Relaxed structures: Fe2SeTe

Films of Fe2SeTe with (11-20) faces were cut to different thicknesses. Each has the bulk's composition, and bare surfaces. The in-plane lattice was held at the bulk's, and all atoms relaxed.

Fe2SeTe (P-6m2), spin-polarized, relaxed in PBEsol (GPAW):
{"group": "P-6m2", "cell": {"a": 3.886, "c": 4.944}, "sites": [["Fe", "2i", "2/3", "1/3", 0.2393], ["Se", "1a", 0, 0, 0], ["Te", "1d", "1/3", "2/3", 0.5]]}

The (11-20) surface of Fe2SeTe (P-6m2), 3.9 Å film, spin-polarized, relaxed in PBEsol (GPAW):
8
Lattice="4.9442 0 0 0 6.7313 0 0 0 14.9399" pbc="T T F"
Te 2.472 5.049 6.014
Se 0 1.683 6.405
Fe 1.243 0 7.47
Fe 3.702 0 7.47
Fe 1.243 3.366 7.47
Fe 3.702 3.366 7.47
Se 0 5.049 8.535
Te 2.472 1.683 8.926

The (11-20) surface of Fe2SeTe (P-6m2), 5.8 Å film, spin-polarized, relaxed in PBEsol (GPAW):
12
Lattice="4.9442 0 0 0 6.7313 0 0 0 16.8797" pbc="T T F"
Te 2.472 5.504 6.357
Se 0 1.331 6.536
Fe 1.186 3.376 6.892
Fe 3.758 3.376 6.892
Te 2.472 2.014 8.44
Se 0 4.632 8.44
Fe 1.191 6.649 8.44
Fe 3.753 6.649 8.44
Fe 1.186 3.376 9.988
Fe 3.758 3.376 9.988
Se 0 1.331 10.343
Te 2.472 5.504 10.523

The (11-20) surface of Fe2SeTe (P-6m2), 7.8 Å film, spin-polarized, relaxed in PBEsol (GPAW):
16
Lattice="4.9442 0 0 0 6.7313 0 0 0 18.8196" pbc="T T F"
Te 2.472 5.044 5.197
Se 0 1.687 6.071
Fe 1.226 3.646 6.876
Fe 3.718 3.646 6.876
Fe 1.227 6.449 6.876
Fe 3.717 6.449 6.876
Te 2.472 1.688 8.062
Se 0 5.046 8.297
Se 0 1.681 10.523
Te 2.472 5.054 10.758
Fe 1.226 0.281 11.943
Fe 3.718 0.281 11.943
Fe 1.227 3.083 11.944
Fe 3.717 3.083 11.944
Se 0 5.053 12.748
Te 2.472 1.679 13.623
